Relaxed structures: HfTaVC2

In HfTaVC2, every Ta atom was replaced by Mo or W. Each began in the structure of HfTaVC2, and the atoms and the lattice relaxed within its symmetry.

HfMoVC2 (R3m), relaxed in r2SCAN:
{"group": "R3m", "cell": {"a": 3.11, "c": 21.568}, "sites": [["C", "3a", 0, 0, 0.3857], ["C", "3a", 0, 0, 0.6094], ["Hf", "3a", 0, 0, 0.7787], ["Mo", "3a", 0, 0, 0.2279], ["V", "3a", 0, 0, 0.9983]]}
